Computed properties of SnTi3Te8 (P-4)

SnTi3Te8 was derived from SnGe3Se8 (P-4; itself made from GeSe2 by substitution) by replacing Ge by Ti, then replacing Se by Te.

PBEsol: plane-wave DFT (GPAW), gave the structure
SevenNet-0: machine-learned potential, relaxed for itself

Computing times, on virtual CPUs of a shared server
Method | k-points | One run
PBEsol (GPAW) | 4×4×2 | 2.4 min on 4 CPUs
r2SCAN (VASP) | 4×4×2 | not given
SevenNet-0 | n/a | under 1 s on 1 CPU
One run is the wall time to compute the 12-atom cell from scratch, at fixed geometry with those k-points, plus any analysis of its bands, orbitals and charges, which differs between methods.

An atom moved by 0.8 Å as the cell relaxed, so its bonds may not be those that it was built with. The cell's proportions changed by 42% as it relaxed. A machine-learned potential finds that this structure, once disturbed, distorts and gains at least 55 meV per atom.

data_SnTi3Te8
_symmetry_space_group_name_H-M 'P-4'
_symmetry_Int_Tables_number 81
_cell_length_a 6.344
_cell_length_b 6.344
_cell_length_c 8.129
_cell_angle_alpha 90
_cell_angle_beta 90
_cell_angle_gamma 90
loop_
_atom_site_label
_atom_site_fract_x
_atom_site_fract_y
_atom_site_fract_z
Ti1 0.5 0 0.1351
Ti2 0 0 0
Te1 0.1691 0.2197 0.6634
Te2 0.2255 0.329 0.1232
Sn1 0.5 0.5 0.5

Sn has 4 Te at 3.06 Å.

Method | Formation energy (eV/atom) | Volume per atom (Å³) | Highest TO phonon at Γ (cm⁻¹)
PBEsol | −0.414 | 27.26 | n/a
SevenNet-0 | −0.507 | 28.88 | 170

It has no band gap in PBEsol. Local-orbital PBEsol in the program CP2K disagrees on the highest TO phonon at Γ, giving 273 cm⁻¹. BLYP in the program VASP has no result, as it relaxes the crystal to another structure.

At 0 K, local-orbital PBEsol in the program CP2K finds it unstable, with imaginary vibration at the zone centre (down to 79i cm⁻¹).